Relaxed structures: BaNi2PAs

Biaxial strain was applied to BaNi2PAs in the (001) plane. Positive strain is tensile. The atoms and the rest of the lattice relaxed, so that the only stress is the imposed one.

BaNi2PAs (I4mm), -0.5% biaxial strain in the (001) plane, relaxed in PBEsol (VASP):
{"group": "I4mm", "cell": {"a": 3.941, "c": 11.969}, "sites": [["As", "2a", 0, 0, 0.3485], ["Ba", "2a", 0, 0, 0.0041], ["Ni", "4b", 0, 0.5, 0.2443], ["P", "2a", 0, 0, 0.6587]]}

BaNi2PAs (I4mm), +0.5% biaxial strain in the (001) plane, relaxed in PBEsol (VASP):
{"group": "I4mm", "cell": {"a": 3.981, "c": 11.807}, "sites": [["As", "2a", 0, 0, 0.3478], ["Ba", "2a", 0, 0, 0.0036], ["Ni", "4b", 0, 0.5, 0.2444], ["P", "2a", 0, 0, 0.6598]]}

BaNi2PAs (I4mm), +1% biaxial strain in the (001) plane, relaxed in PBEsol (VASP):
{"group": "I4mm", "cell": {"a": 4.001, "c": 11.731}, "sites": [["As", "2a", 0, 0, 0.3475], ["Ba", "2a", 0, 0, 0.0033], ["Ni", "4b", 0, 0.5, 0.2444], ["P", "2a", 0, 0, 0.6604]]}

BaNi2PAs (I4mm), +1% biaxial strain in the (001) plane, other dimensions held, relaxed in PBEsol (VASP):
{"group": "I4mm", "cell": {"a": 4.001, "c": 11.886}, "sites": [["As", "2a", 0, 0, 0.3467], ["Ba", "2a", 0, 0, 0.0036], ["Ni", "4b", 0, 0.5, 0.2444], ["P", "2a", 0, 0, 0.6609]]}
